Li2Ge2S3 (C2/m)

Li2Ge2S3 was built from Li2Sn2Se3 (C2/m) by replacing Sn by Ge, then replacing Se by S.

Structure relaxed by HSE06 in the program VASP. Also run on that structure: TASK (VASP). Relaxed separately: r2SCAN (VASP) and the machine-learned potential PET-MAD-S 1.6.

Computing times, on virtual CPUs of a shared Intel Xeon server
Method | k-points | One run
HSE06 (VASP) | 3×3×2 | not given
r2SCAN (VASP) | 7×7×5 | not given
TASK (VASP) | 7×7×5 | not given
MS2 (GPAW) | 7×7×5 | 2.5 min on 8 CPUs
PET-MAD-S 1.6 | n/a | under 1 s on 1 CPU
One run is the wall time to compute the 7-atom cell from scratch, at fixed geometry with those k-points, plus any analysis of its bands, orbitals and charges, which differs between methods. Semilocal runs correct the energies, forces and stresses of HSE06 (VASP) for a coarse k-mesh, and a single run's time leaves them out.

A machine-learned potential finds that this structure, once disturbed, distorts and gains at least 10 meV per atom. The formation energy's elemental references include the S8 molecule. Optical values are for the mean permittivity over polarisations, from direct transitions, broadened by 0.1 eV or more, and lack excitons, local fields and phonons. They have a k-mesh of their own (12×12×8), which can leave them a few per cent off. For HSE06 they come from its own bands, often on a coarser mesh. The onset of absorption is not the band gap. In tests on known crystals, it was typically 23% too low in PBEsol and 8% too low in r2SCAN, but 9% too high with the hybrid HSE06. In tests on transparent crystals, the index at 589 nm was typically 11% too high in PBEsol and 6% too high in r2SCAN, and 3 or 4% off with the hybrid HSE06. TASK is a meta-GGA for band gaps, whose exchange depends strongly on the kinetic energy density, with LDA correlation. The HSE06 k-mesh is coarse, which can put its gap about 0.1 eV off.

The crystal is monoclinic, C2/m (No. 12), with a = 12.832 Å, b = 3.944 Å, c = 6.344 Å, β = 116.1°. Its sites are Li 4i (0.1820, 0, 0.330); S 2a (0, 0, 0), 4i (0.2311, 0, 0.752); Ge 4i (0.3920, 0, 0.121). Li has 4 S at 2.35 to 2.46 Å; Ge has 5 S at 2.35 to 2.86 Å.

At 0 K, PET-MAD-S 1.6 finds it unstable, with imaginary vibration at the zone centre (down to 110i cm⁻¹).

Property | Method and value
Band gap (eV) | HSE06 gives 1.54, r2SCAN gives 1.06, TASK gives 1.80
Formation energy (eV/atom) | HSE06 gives −0.677, r2SCAN gives −0.729, PET-MAD-S 1.6 gives −0.754
Volume per atom (Å³) | HSE06 gives 20.60, r2SCAN gives 20.45, PET-MAD-S 1.6 gives 20.35
Onset of strong absorption (10 per μm), in eV | HSE06 gives 2.46, r2SCAN gives 1.96
Reflectance at 589 nm (%) | HSE06 gives 28.6, r2SCAN gives 37.0
Refractive index at 589 nm | HSE06 gives 3.29, r2SCAN gives 3.93

In HSE06 the gap is indirect; the valence edge is mainly S p and Ge s. PBEsol in the program GPAW disagrees on the band gap, giving 0.58 eV.